Relaxed structures: In6Sn

Films of In6Sn were cut with (100) or (110) faces. Each has the bulk's composition, and bare surfaces. Indices refer to the conventional cell of the ordered crystal (C2/m). On the tetragonal axes of the simpler crystal in which In and Sn aren't told apart, (100) is of the type {112} and (110) is of the type {431}. The in-plane lattice was held at the bulk's, and all atoms relaxed.

The (100) surface of In6Sn (C2/m), 11.2 Å film, relaxed in PBEsol (VASP):
7
Lattice="4.962 0 0 0 3.2434 0 0 0 22.5938" pbc="T T F"
In 2.481 2.353 6.601
In 0 0.729 8.005
In 2.481 2.35 9.722
Sn 0 0.736 11.297
In 2.481 2.366 12.872
In 0 0.743 14.589
In 2.481 2.362 15.993

The (110) surface of In6Sn (C2/m), 9.7 Å film, relaxed in PBEsol (VASP):
14
Lattice="3.2434 -0.0002 0 -0.8866 11.4759 0 0 0 21.9937" pbc="T T F"
In 0.144 1.837 6.82
In 0.564 4.937 7.297
In 0.599 8.057 7.925
Sn 0.817 11.085 8.653
In 1.846 2.756 9.443
In 2.124 5.855 9.949
In 2.203 8.908 10.661
In 0.154 0.422 11.332
In 0.233 3.476 12.045
In 0.511 6.575 12.551
Sn 0.654 9.722 13.34
In 1.758 1.274 14.069
In 1.793 4.394 14.696
In 2.213 7.494 15.174
